Computed properties of BaBi (C2/m)

This crystal was built from BaP (C2/m) by replacing P by Bi.

Method
Structure relaxed by PBEsol in the program VASP. Relaxed separately: the machine-learned potential PET-OMAD-S.

Computing times, on virtual CPUs of a shared Intel Xeon server
Method | k-points | One run
PBEsol (VASP) | 9×9×7 | 3.6 min on 2 CPUs
HSE06 (VASP) | 8×8×6 | 42 min on 16 CPUs
sX-LDA (VASP) | 5×5×4 | 48 min on 16 CPUs
PET-OMAD-S | n/a | under 1 s on 1 CPU
One run is the wall time to compute the 4-atom cell from scratch, at fixed geometry with those k-points, plus any analysis of its bands, orbitals and charges, which differs between methods. HSE06 (VASP) takes its exact exchange from every second k-point along each axis.

The thermal expansion is from quasi-harmonic theory to first order, for the perfect crystal. Against 85 measured crystals, PBEsol's mean coefficient was typically 8% off in insulators and 12% in metals, mostly too low, and one time in ten a quarter off or more. The phonons were computed in supercells, with k-meshes of their own and a smearing of 0.3 eV. The learned potential's expansion is only a rough guide: typically 10% off PBEsol's, and at times a third or more. A metal's electrons add a small part, which the learned potential leaves out. The heat capacity is that of harmonic phonons and any free electrons at the static lattice, with the work of expansion. Against 97 measured crystals, PBEsol's heat capacity was typically 1.5% off, and one time in ten 5% or more.

Properties
Property | Method and value
Formation energy (eV/atom) | PBEsol gives −0.865, PET-OMAD-S gives −0.841
Volume per atom (Å³) | PBEsol gives 40.33, PET-OMAD-S gives 40.54
Mean linear thermal expansion coefficient at 300 K (10⁻⁶/K) | PBEsol gives 18.4, PET-OMAD-S gives 20.6
Heat capacity at constant pressure at 300 K (J/(K·mol of atoms)) | PBEsol gives 25.6, PET-OMAD-S gives 25.4

It has no band gap in PBEsol, and the states at the Fermi level are mainly Bi p. It has none in HSE06 either.

Stability
At 0 K, PBEsol finds no imaginary vibration at the zone centre.

Structure
The crystal is monoclinic (C2/m). Its primitive cell in fractional coordinates:
a, b, c = 6.822, 6.822, 5.328 Å; α, β, γ = 100.08°, 100.08°, 41.47°
Bi 0.4026 0.4026 0.2861
Bi 0.5974 0.5974 0.7139
Ba 0.1239 0.1239 0.2428
Ba 0.8761 0.8761 0.7572